Mg3Ir2RhIn3 (P-62m)

This crystal was built from Mg3Ir2PtIn3 (P-62m) by replacing Pt by Rh.

Our DFT code relaxed the cell in r2SCAN, with our DFT code's soft PAW datasets, plane waves to 500 eV, Gaussian smearing of 0.1 eV. A copy was also relaxed with the hybrid HSE06 (our DFT code), PBEsol (our DFT code) and the machine-learned potential SevenNet-l3i5.

Computing times, on virtual CPUs of a shared AMD EPYC server
Method | k-points | One run
r2SCAN (our DFT code) | 5×5×10 | 70 s on 1 CPU
r2SCAN (VASP) | 5×5×10 | not given
PBEsol (our DFT code) | 5×5×10 | 38 s on 1 CPU
r2SCAN+SOC (our DFT code) | 5×5×10 | 68 s on 2 CPUs
MS-PBEl (VASP) | 5×5×10 | not given
HSE06 (our DFT code) | 5×5×10 | 58 s on 6 CPUs
SevenNet-l3i5 | n/a | under 1 s on 1 CPU
PBEsol+DMFT (w2dynamics) | 12×6×6 | not given
One run is the wall time to compute the 9-atom cell from scratch, at fixed geometry with those k-points, plus any analysis of its bands, orbitals and charges, which differs between methods. DMFT's k-points and times are for primitive cells, which can have fewer atoms, and one run covers its bands and all the iterations of its loop.

HSE06 tends to make a metal's bands too wide and its moments too large, so a GGA is often nearer to measurement. The density of states is a broadened average over interpolated bands, and can be 20% or more from the value at the Fermi level itself.

The crystal is hexagonal (P-62m). Its primitive cell in POSCAR format:
Mg3Ir2RhIn3
1.0
7.595 0 0
-3.7975 6.5775 0
0 0 3.1442
Mg In Ir Rh
3 3 2 1
Direct
0 0.7226 0
0.7226 0 0
0.2774 0.2774 0
0 0.3791 0.5
0.3791 0 0.5
0.6209 0.6209 0.5
0.6667 0.3333 0
0.3333 0.6667 0
0 0 0.5

At 0 K, SevenNet-l3i5 finds no imaginary vibration in a supercell of 36 atoms.

Property | r2SCAN | HSE06 | PBEsol | SevenNet-l3i5
Formation energy (eV/atom) | −0.323 | −0.383 | −0.256 | −0.329
Volume per atom (Å³) | 17.45 | 17.40 | 17.22 | 17.85
Bulk modulus (GPa) | n/a | n/a | 120 | 110
Density of states at E_F (states/eV per atom) | 0.44 | 0.37 | 0.46 | n/a
Shear modulus (GPa) | n/a | n/a | 46 | 31
Debye temperature from elasticity (K) | n/a | n/a | 281 | 234
Highest phonon at Γ (cm⁻¹) | n/a | n/a | 306 | 289

It has no band gap in r2SCAN. It has none in HSE06 either. Dynamical mean-field theory (PBEsol+DMFT in w2dynamics; U = 4.5 eV and J = 0.67 eV on Rh d) describes the paramagnet at 600 K. Such results depend on U and J. The paramagnet is a Fermi liquid. It has a mass enhancement of 1.0 and no large unscreened d moment.